Computed properties of Cd2Zn4S5Se (R3m)

This crystal was built from Hg2Zn4S5Se (R3m; itself made from ZnS by substitution) by replacing Hg by Cd.

The geometry is from HSE06 (our DFT code, 420 eV cutoff) under symmetry constraints. Single-point runs followed with TASK (VASP). Values from r2SCAN (our DFT code) and the machine-learned potential PET-MAD-S 1.6 follow a separate relaxation.

Computing times, on virtual CPUs of a shared AMD EPYC server
Method | k-points | One run
HSE06 (our DFT code) | 4×4×4 | 60 s on 4 CPUs
r2SCAN (our DFT code) | 7×7×7 | 2.5 min on 1 CPU
TASK (VASP) | 7×7×7 | not given
SCAN0 (VASP) | 4×4×4 | not given
PET-MAD-S 1.6 | n/a | 1.1 s on 1 CPU
One run is the wall time to compute the 12-atom cell from scratch, at fixed geometry with those k-points, plus any analysis of its bands, orbitals and charges, which differs between methods. Semilocal runs correct the energies, forces and stresses of HSE06 (our DFT code) for a coarse k-mesh, and a single run's time leaves them out.

The formation energy's elemental references include the S8 molecule. TASK is a meta-GGA for band gaps, whose exchange depends strongly on the kinetic energy density, with LDA correlation. The HSE06 k-mesh is coarse, which can put its gap about 0.05 eV off.

Trigonal, R3m (No. 160, hexagonal axes), with a = 3.969 Å, c = 58.774 Å
S 3a (0, 0, 0.3983), 3a (0, 0, 0.9603), 3a (0, 0, 0.5750), 3a (0, 0, 0.7918), 3a (0, 0, 0.6794)
Zn 3a (0, 0, 0.8316), 3a (0, 0, 0.6148), 3a (0, 0, 0.7193), 3a (0, 0, 0.0003)
Se 3a (0, 0, 0.1797)
Cd 3a (0, 0, 0.4415), 3a (0, 0, 0.2246)

Property | HSE06 | r2SCAN | PET-MAD-S 1.6 | TASK
Band gap (eV) | 2.34 | 1.79 | n/a | 2.82
Formation energy (eV/atom) | −0.874 | −0.891 | −0.911 | n/a
Volume per atom (Å³) | 22.27 | 21.95 | 21.95 | n/a
Bulk modulus (GPa) | n/a | n/a | 66 | n/a
Harmonic-mean electron mass (m_e) | n/a | 0.169 | n/a | 0.219
Harmonic-mean hole mass (m_e) | n/a | 0.44 | n/a | 0.53

In HSE06 the gap is direct. LDA in the program VASP disagrees on the band gap, giving 1.03 eV.

At 0 K, HSE06 finds no imaginary vibration at the zone centre.